Crystal record: Mg4ZnCd3In4 (P-43m)

This crystal was derived from MgZnIn (F-43m) by replacing 75% of the Zn by Cd in an ordered pattern.

How was it computed?
Our DFT code relaxed the cell in r2SCAN, with our DFT code's soft PAW datasets, plane waves to 500 eV, Gaussian smearing of 0.1 eV. A copy was also relaxed with the hybrid HSE06 (our DFT code), PBEsol (our DFT code) and the machine-learned potential PET-OMat-S.

Computing times, on virtual CPUs of a shared Intel Xeon server
Method | k-points | One run
r2SCAN (our DFT code) | 5×5×5 | 95 s on 1 CPU
r2SCAN (VASP) | 5×5×5 | not given
PBEsol (our DFT code) | 5×5×5 | 66 s on 1 CPU
r2SCAN+D4 (our DFT code) | 5×5×5 | 78 s on 1 CPU
HSE06 (our DFT code) | 5×5×5 | 1.8 min on 8 CPUs
HSE12s (our DFT code) | 5×5×5 | 2 min on 8 CPUs
PET-OMat-S | n/a | under 1 s on 1 CPU
One run is the wall time to compute the 12-atom cell from scratch, at fixed geometry with those k-points, plus any analysis of its bands, orbitals and charges, which differs between methods.

HSE06 tends to make a metal's bands too wide and its moments too large, so a GGA is often nearer to measurement. The density of states is a broadened average over interpolated bands, and can be 20% or more from the value at the Fermi level itself.

Where are the atoms?
data_Mg4ZnCd3In4
_symmetry_space_group_name_H-M 'P-43m'
_symmetry_Int_Tables_number 215
_cell_length_a 6.614
_cell_length_b 6.614
_cell_length_c 6.614
_cell_angle_alpha 90
_cell_angle_beta 90
_cell_angle_gamma 90
loop_
_atom_site_label
_atom_site_fract_x
_atom_site_fract_y
_atom_site_fract_z
Mg1 0.2418 0.2418 0.2418
Cd1 0 0.5 0.5
Zn1 0 0 0
In1 0.2407 0.2407 0.7593

What does the calculation predict?
Method | Formation energy (eV/atom) | Volume per atom (Å³) | Bulk modulus (GPa) | Density of states within 0.4 eV of E_F (states/eV per atom)
r2SCAN | −0.062 | 24.11 | n/a | 0.35
HSE06 | −0.027 | 24.64 | 41 | 0.33
PBEsol | −0.030 | 23.73 | 45 | 0.36
PET-OMat-S | −0.021 | 25.00 | 43 | n/a

It has no band gap in r2SCAN. It has none in HSE06 or HSE12s either.

What is known of its stability?
At 0 K, r2SCAN finds no imaginary vibration at the zone centre.